Relaxed structures: TaSTe

Sheets with different numbers of (0001) layers were taken from layered TaSTe, stacked as in the bulk. Indices refer to the conventional cell of the ordered crystal (R3m). Each sheet stands free in vacuum, and its atoms and in-plane lattice relaxed.

TaSTe (R3m), relaxed in PBE+D3(BJ) (VASP):
{"group": "R3m", "cell": {"a": 3.469, "c": 19.195}, "sites": [["S", "3a", 0, 0, 0.7505], ["Ta", "3a", 0, 0, 0.0089], ["Te", "3a", 0, 0, 0.2406]]}

A sheet of TaSTe (R3m), 1 layer, relaxed in PBE+D3(BJ) (VASP):
3
Lattice="3.495 0 0 -1.7475 3.0267 0 0 0 16.39" pbc="T T F"
S 1.747 1.009 6.517
Ta 0 0 7.932
Te 0 2.018 9.88

A sheet of TaSTe (R3m), 2 layers, relaxed in PBE+D3(BJ) (VASP):
6
Lattice="3.4812 0 0 -1.7406 3.0148 0 0 0 22.7883" pbc="T T F"
S 1.741 1.005 6.507
Ta 0 0 7.934
Te 0 2.01 9.884
S 0 0 12.907
Ta 0 2.01 14.336
Te 1.741 1.005 16.285

A sheet of TaSTe (R3m), 3 layers, relaxed in PBE+D3(BJ) (VASP):
9
Lattice="3.477 0 0 -1.7385 3.0112 0 0 0 29.1866" pbc="T T F"
S 1.738 1.004 6.504
Ta 0 0 7.934
Te 0 2.007 9.886
S 0 0 12.904
Ta 0 2.007 14.339
Te 1.738 1.004 16.288
S 0 2.007 19.301
Ta 1.738 1.004 20.732
Te 0 0 22.683

A sheet of TaSTe (R3m), 5 layers, relaxed in PBE+D3(BJ) (VASP):
15
Lattice="3.4737 0 0 -1.7368 3.0083 0 0 0 41.9832" pbc="T T F"
S 1.737 1.003 6.515
Ta 0 0 7.946
Te 0 2.006 9.9
S 0 0 12.913
Ta 0 2.006 14.349
Te 1.737 1.003 16.299
S 0 2.006 19.301
Ta 1.737 1.003 20.736
Te 0 0 22.686
S 1.737 1.003 25.689
Ta 0 0 27.125
Te 0 2.006 29.074
S 0 0 32.081
Ta 0 2.006 33.514
Te 1.737 1.003 35.466
